Relaxed structures: La3Sn4

In La3Sn4, one Sn atom in 16 (next to 7 La and 2 Sn) was replaced by Ga or Ge. All runs used one cell of 28 atoms, in which the atoms and the lattice relaxed.

La3Sn4 (P21/m), relaxed in PBE:
{"group": "P2_1/m", "cell": {"a": 4.573, "b": 16.048, "c": 6.42, "beta": 110.86}, "sites": [["La", "2e", 0.0445, 0.25, 0.0889], ["La", "4f", 0.3279, 0.0971, 0.6557], ["Sn", "2a", 0, 0, 0], ["Sn", "2e", 0.2256, 0.75, 0.4513], ["Sn", "4f", 0.3838, 0.6075, 0.7674]]}

Ga substituting for Sn (next to 7 La and 2 Sn) in La3Sn4 (P21/m), 1 in 16, relaxed in PBE:
28
Lattice="-2.2837 5.9993 0 6.8507 5.9991 0 -4.5672 0.0001 -15.9298" pbc="T T T"
La -2.283 2.065 -14.378
La -0.001 8.06 -14.395
Sn -4.571 4.612 -14.244
Sn 0.004 4.602 -14.238
Sn 2.283 8.711 -11.954
La -2.285 5.469 -11.949
La 2.283 5.469 -11.946
Sn -2.284 8.712 -11.941
Sn -0.003 4.612 -9.651
Sn 2.287 10.601 -9.656
La -2.284 2.061 -9.499
La 0 8.064 -9.517
Sn -2.299 6.031 -7.916
Sn 2.298 5.997 -7.93
La -0.025 3.929 -6.381
La 2.307 9.937 -6.378
Sn -0.002 7.4 -6.253
Sn -2.281 1.455 -6.157
Ga -2.269 3.234 -3.982
Sn 2.273 3.277 -3.982
La -2.272 6.426 -3.982
La 2.272 6.504 -3.982
Sn 4.57 7.454 -1.808
Sn -0.002 7.4 -1.712
La -0.025 3.929 -1.584
La 2.307 9.937 -1.587
Sn -0.015 0.032 -0.049
Sn 2.298 5.997 -0.035

Ge substituting for Sn (next to 7 La and 2 Sn) in La3Sn4 (P21/m), 1 in 16, relaxed in PBE:
28
Lattice="-2.2886 5.976 0 6.8665 5.9763 0 -4.5775 -0.0001 -15.9006" pbc="T T T"
La -2.287 2.065 -14.364
La -0.003 8.042 -14.378
Sn -4.572 4.596 -14.22
Sn -0.004 4.592 -14.216
La -2.288 5.447 -11.921
La 2.289 5.447 -11.93
Sn -2.289 8.68 -11.924
Sn 2.288 8.68 -11.927
Sn 0.005 4.596 -9.63
Sn 2.285 10.568 -9.635
La -2.292 2.066 -9.473
La 0.002 8.042 -9.487
Sn -2.296 5.987 -7.926
Sn 2.297 5.977 -7.906
La -0.038 3.907 -6.341
La 2.326 9.89 -6.338
Sn -2.278 1.421 -6.167
Sn -0.008 7.365 -6.235
Ge -2.287 3.25 -3.975
Sn 2.278 3.276 -3.975
La -2.285 6.399 -3.975
La 2.29 6.512 -3.975
Sn 4.588 7.398 -1.783
Sn -0.008 7.365 -1.716
La -0.038 3.907 -1.609
La 2.326 9.89 -1.612
Sn -0.007 0.011 -0.024
Sn 2.297 5.977 -0.044
